Relaxed structures: Ti3Zn3N

In Ti3Zn3N, one Zn atom in 12 (12-fold site) was replaced by Mn, Cu or Cd. All runs used one cell of 28 atoms, in which the atoms and the lattice relaxed.

Ti3Zn3N (Fd-3m), relaxed in PBEsol:
{"group": "Fd-3m", "origin": 2, "cell": {"a": 11.326}, "sites": [["N", "16d", 0, 0, 0.5], ["Ti", "48f", 0.0555, 0.375, 0.875], ["Zn", "16c", 0, 0, 0], ["Zn", "32e", 0.0406, 0.0406, 0.2094]]}

Mn substituting for Zn (12-fold site) in Ti3Zn3N (Fd-3m), 1 in 12, spin-polarized, relaxed in PBEsol:
{"group": "R3m", "cell": {"a": 8.009, "c": 19.503}, "sites": [["Mn", "3a", 0, 0, 0.8394], ["N", "3a", 0, 0, 0.1253], ["N", "9b", 0.1675, 0.3351, 0.9595], ["Ti", "9b", 0.0922, 0.5461, 0.727], ["Ti", "9b", 0.0927, 0.5464, 0.976], ["Ti", "9b", 0.2103, 0.4206, 0.8561], ["Ti", "9b", 0.2154, 0.4309, 0.6033], ["Zn", "3a", 0, 0, 0.4161], ["Zn", "3a", 0, 0, 0.6248], ["Zn", "9b", 0.1101, 0.555, 0.3891], ["Zn", "9b", 0.1678, 0.3356, 0.4588], ["Zn", "9b", 0.2206, 0.4412, 0.1949]]}

Mn substituting for Zn (12-fold site) in Ti3Zn3N (Fd-3m), 1 in 12, spin-polarized, relaxed in r2SCAN (doubtful):
{"group": "R3m", "cell": {"a": 8.061, "c": 19.79}, "sites": [["Mn", "3a", 0, 0, 0.1651], ["N", "3a", 0, 0, 0.8746], ["N", "9b", 0.0016, 0.5008, 0.3739], ["Ti", "9b", 0.0884, 0.5442, 0.4766], ["Ti", "9b", 0.0949, 0.5475, 0.7284], ["Ti", "9b", 0.2128, 0.4255, 0.6064], ["Ti", "9b", 0.2134, 0.4268, 0.3568], ["Zn", "3a", 0, 0, 0.375], ["Zn", "3a", 0, 0, 0.5839], ["Zn", "9b", 0.1096, 0.5548, 0.1382], ["Zn", "9b", 0.1675, 0.3351, 0.209], ["Zn", "9b", 0.2221, 0.4442, 0.9446]]}

Mn substituting for Zn (12-fold site) in Ti3Zn3N (Fd-3m), 1 in 12, spin-polarized, relaxed in HISS (doubtful):
{"group": "R3m", "cell": {"a": 8.077, "c": 19.91}, "sites": [["Mn", "3a", 0, 0, 0.1668], ["N", "3a", 0, 0, 0.8747], ["N", "9b", 0.0008, 0.5004, 0.3744], ["Ti", "9b", 0.0924, 0.5462, 0.4751], ["Ti", "9b", 0.0965, 0.5483, 0.728], ["Ti", "9b", 0.2143, 0.4286, 0.3571], ["Ti", "9b", 0.2144, 0.4289, 0.6075], ["Zn", "3a", 0, 0, 0.3745], ["Zn", "3a", 0, 0, 0.5832], ["Zn", "9b", 0.111, 0.222, 0.4711], ["Zn", "9b", 0.1687, 0.3373, 0.209], ["Zn", "9b", 0.2221, 0.4443, 0.9447]]}

Mn substituting for Zn (12-fold site) in Ti3Zn3N (Fd-3m), 1 in 12, spin-polarized, relaxed in HSE06 (doubtful):
{"group": "R3m", "cell": {"a": 8.083, "c": 19.926}, "sites": [["Mn", "3a", 0, 0, 0.1659], ["N", "3a", 0, 0, 0.8745], ["N", "9b", 0.0019, 0.501, 0.3742], ["Ti", "9b", 0.092, 0.546, 0.4755], ["Ti", "9b", 0.0967, 0.5483, 0.7276], ["Ti", "9b", 0.2138, 0.4275, 0.6072], ["Ti", "9b", 0.2149, 0.4297, 0.3568], ["Zn", "3a", 0, 0, 0.3749], ["Zn", "3a", 0, 0, 0.5845], ["Zn", "9b", 0.1081, 0.5541, 0.1374], ["Zn", "9b", 0.1685, 0.337, 0.2094], ["Zn", "9b", 0.2213, 0.4426, 0.9453]]}

Cu substituting for Zn (12-fold site) in Ti3Zn3N (Fd-3m), 1 in 12, relaxed in PBEsol:
{"group": "R3m", "cell": {"a": 8.0, "c": 19.565}, "sites": [["Cu", "3a", 0, 0, 0.8354], ["N", "3a", 0, 0, 0.1253], ["N", "9b", 0.0002, 0.5001, 0.6248], ["Ti", "9b", 0.0929, 0.5464, 0.9766], ["Ti", "9b", 0.0932, 0.5466, 0.7266], ["Ti", "9b", 0.212, 0.424, 0.8562], ["Ti", "9b", 0.2128, 0.4257, 0.6058], ["Zn", "3a", 0, 0, 0.4157], ["Zn", "3a", 0, 0, 0.6251], ["Zn", "9b", 0.1093, 0.5546, 0.3891], ["Zn", "9b", 0.1679, 0.3358, 0.4591], ["Zn", "9b", 0.2207, 0.4414, 0.1947]]}

Cu substituting for Zn (12-fold site) in Ti3Zn3N (Fd-3m), 1 in 12, relaxed in r2SCAN:
{"group": "R3m", "cell": {"a": 8.05, "c": 19.691}, "sites": [["Cu", "3a", 0, 0, 0.8352], ["N", "3a", 0, 0, 0.1253], ["N", "9b", 0.0002, 0.5001, 0.6248], ["Ti", "9b", 0.0931, 0.5466, 0.9764], ["Ti", "9b", 0.0934, 0.5467, 0.7265], ["Ti", "9b", 0.2122, 0.4243, 0.8562], ["Ti", "9b", 0.2129, 0.4257, 0.6059], ["Zn", "3a", 0, 0, 0.416], ["Zn", "3a", 0, 0, 0.6252], ["Zn", "9b", 0.1104, 0.5552, 0.3893], ["Zn", "9b", 0.1679, 0.3359, 0.4591], ["Zn", "9b", 0.2213, 0.4425, 0.1946]]}

Cu substituting for Zn (12-fold site) in Ti3Zn3N (Fd-3m), 1 in 12, relaxed in HSE06:
{"group": "R3m", "cell": {"a": 8.075, "c": 19.752}, "sites": [["Cu", "3a", 0, 0, 0.8359], ["N", "3a", 0, 0, 0.1253], ["N", "9b", 0.0002, 0.5001, 0.6247], ["Ti", "9b", 0.097, 0.5485, 0.9756], ["Ti", "9b", 0.097, 0.5485, 0.7256], ["Ti", "9b", 0.2144, 0.4288, 0.8572], ["Ti", "9b", 0.2146, 0.4293, 0.6069], ["Zn", "3a", 0, 0, 0.415], ["Zn", "3a", 0, 0, 0.6252], ["Zn", "9b", 0.1076, 0.5538, 0.389], ["Zn", "9b", 0.1682, 0.3363, 0.4592], ["Zn", "9b", 0.22, 0.4399, 0.1949]]}

Cd substituting for Zn (12-fold site) in Ti3Zn3N (Fd-3m), 1 in 12, relaxed in PBEsol:
{"group": "R3m", "cell": {"a": 8.039, "c": 19.819}, "sites": [["Cd", "3a", 0, 0, 0.1655], ["N", "3a", 0, 0, 0.8748], ["N", "9b", 0.0001, 0.5, 0.3746], ["Ti", "9b", 0.0895, 0.5447, 0.724], ["Ti", "9b", 0.0958, 0.5479, 0.4759], ["Ti", "9b", 0.2131, 0.4262, 0.3571], ["Ti", "9b", 0.2135, 0.4269, 0.6062], ["Zn", "3a", 0, 0, 0.3748], ["Zn", "3a", 0, 0, 0.5867], ["Zn", "9b", 0.1084, 0.5542, 0.1383], ["Zn", "9b", 0.1711, 0.3423, 0.2113], ["Zn", "9b", 0.22, 0.44, 0.9453]]}

Cd substituting for Zn (12-fold site) in Ti3Zn3N (Fd-3m), 1 in 12, relaxed in r2SCAN:
{"group": "R3m", "cell": {"a": 8.091, "c": 19.947}, "sites": [["Cd", "3a", 0, 0, 0.1658], ["N", "3a", 0, 0, 0.8748], ["N", "9b", 0.0001, 0.5001, 0.3747], ["Ti", "9b", 0.0897, 0.5449, 0.7238], ["Ti", "9b", 0.0962, 0.5481, 0.4758], ["Ti", "9b", 0.2133, 0.4265, 0.3571], ["Ti", "9b", 0.2135, 0.4271, 0.6063], ["Zn", "3a", 0, 0, 0.3749], ["Zn", "3a", 0, 0, 0.5863], ["Zn", "9b", 0.1093, 0.5547, 0.1384], ["Zn", "9b", 0.1712, 0.3423, 0.2113], ["Zn", "9b", 0.2204, 0.4409, 0.9453]]}

Cd substituting for Zn (12-fold site) in Ti3Zn3N (Fd-3m), 1 in 12, relaxed in HSE06:
{"group": "R3m", "cell": {"a": 8.111, "c": 19.999}, "sites": [["Cd", "3a", 0, 0, 0.1654], ["N", "3a", 0, 0, 0.8748], ["N", "9b", 0.0001, 0.5001, 0.3746], ["Ti", "9b", 0.0935, 0.5468, 0.7229], ["Ti", "9b", 0.0992, 0.5496, 0.4752], ["Ti", "9b", 0.2149, 0.4298, 0.358], ["Ti", "9b", 0.2151, 0.4303, 0.607], ["Zn", "3a", 0, 0, 0.3748], ["Zn", "3a", 0, 0, 0.5873], ["Zn", "9b", 0.1068, 0.5534, 0.1381], ["Zn", "9b", 0.1711, 0.3422, 0.2114], ["Zn", "9b", 0.2193, 0.4386, 0.9454]]}
